Computed properties of K2PI5 (I4mm)

K2PI5 was derived from Cs2PCl5 (I4mm) by replacing Cs by K, then replacing Cl by I.

The geometry is from r2SCAN (our DFT code, 500 eV cutoff) under symmetry constraints. Single-point runs followed with the hybrid HSE06 (VASP). Values from PBEsol (our DFT code) follow a separate relaxation.

Computing times, on virtual CPUs of a shared AMD EPYC server
Method | k-points | One run
r2SCAN (our DFT code) | 5×5×5 | 94 s on 1 CPU
PBEsol (our DFT code) | 5×5×5 | 70 s on 1 CPU
r2SCAN+D3(BJ) (our DFT code) | 5×5×5 | 55 s on 1 CPU
mBEEF (VASP) | 5×5×5 | not given
DD-RSH-CAM (VASP) | 3×3×3 | not given
HSE06 (VASP) | 3×3×3 | not given
One run is the wall time to compute the 8-atom cell from scratch, at fixed geometry with those k-points, plus any analysis of its bands, orbitals and charges, which differs between methods. One run of DD-RSH-CAM (VASP) leaves out the run for its permittivity. Semilocal runs correct the energies, forces and stresses of HSE06 (VASP) for a coarse k-mesh, and a single run's time leaves them out.

A machine-learned potential finds that this structure, once disturbed, distorts and gains at least 9 meV per atom. Spin-orbit coupling is left out of the properties listed below, though the crystal holds I. The formation energy's elemental references include the I2 molecule and orthorhombic P. The HSE06 k-mesh is coarse, which can put its gap about 0.05 eV off.

Band gap (eV): r2SCAN gives 2.01, HSE06 gives 2.46, PBEsol gives 1.69
Formation energy (eV/atom): r2SCAN gives −0.978, PBEsol gives −0.924
Volume per atom (Å³): r2SCAN gives 43.69, PBEsol gives 41.21
Harmonic-mean electron mass (m_e): r2SCAN gives 0.508, HSE06 gives 0.479, PBEsol gives 0.463

In r2SCAN the gap is indirect; the valence edge is mainly I p; the conduction edge is mainly P p and I p. The hybrid DD-RSH-CAM in the program VASP disagrees on the band gap, giving 3.19 eV.

At 0 K, r2SCAN finds a vibration that is very soft or unstable.

The crystal is tetragonal (I4mm). Its primitive cell in POSCAR format:
K2PI5
1.0
-4.2252 4.2252 4.8945
4.2252 -4.2252 4.8945
4.2252 4.2252 -4.8945
P I K
1 5 2
Direct
0.7655 0.7655 0
0.0166 0.0166 0
0.9772 0.5074 0
0.9772 0.9772 0.4698
0.5074 0.9772 0
0.5074 0.5074 0.5302
0.4943 0.9943 0.5
0.9943 0.4943 0.5